Monoclinic SrMn2O4 from first principles

The starting structure is that of CaMn2O4 (I4_1/a), with Ca replaced by Sr.

PBE: plane-wave DFT, gave the structure
PET-OMat-S: machine-learned potential, relaxed for itself

Computing times, on virtual CPUs of a shared Intel Xeon (Granite Rapids) server
Method | k-points | One run
PBE | 5×5×5 | 2.9 min on 2 CPUs
PET-OMat-S | n/a | under 1 s on 1 CPU
One run is the wall time to compute the 14-atom cell from scratch, at fixed geometry with those k-points, plus any analysis of its bands, orbitals and charges, which differs between methods.

To within 0.02 Å, the relaxed crystal has the higher symmetry I41/a. In a test of crystals so near a higher symmetry, about one in twenty had stopped over 1 meV per atom short of its minimum. The formation energy's elemental references include antiferromagnetic fcc Mn. Bulk SrMn2O4 was computed with one antiparallel order, which can lower its symmetry. At its relaxed geometry under PBE, the parallel order ends about 130 meV per magnetic atom higher, and no other order was tried.

data_SrMn2O4
_symmetry_space_group_name_H-M 'C2/c'
_symmetry_Int_Tables_number 15
_cell_length_a 8.497
_cell_length_b 9.845
_cell_length_c 6.01
_cell_angle_alpha 90
_cell_angle_beta 134.97
_cell_angle_gamma 90
loop_
_atom_site_label
_atom_site_fract_x
_atom_site_fract_y
_atom_site_fract_z
O1 0.1342 0.1746 0.1187
O2 0.2631 0.076 0.6471
Mn1 0 0 0
Mn2 0.25 0.75 0
Sr1 0 0.6252 0.25

Sr has 8 O at 2.55 to 2.67 Å; Mn has 4 O at 1.88 to 1.90 Å.

Band gap (eV): PBE gives 1.20
Formation energy (eV/atom): PBE gives −2.082
Volume per atom (Å³): PBE gives 12.70, PET-OMat-S gives 13.30
Bulk modulus (GPa): PBE gives 106, PET-OMat-S gives 99
Shear modulus (GPa): PBE gives 41, PET-OMat-S gives 38
Debye temperature from elasticity (K): PBE gives 414, PET-OMat-S gives 404
Highest TO phonon at Γ (cm⁻¹): PBE gives 664, PET-OMat-S gives 606

In PBE the gap is nearly direct; the valence edge is mainly Mn d and O p; the conduction edge is mainly Mn d.

At 0 K, PBE finds no imaginary vibration at the zone centre.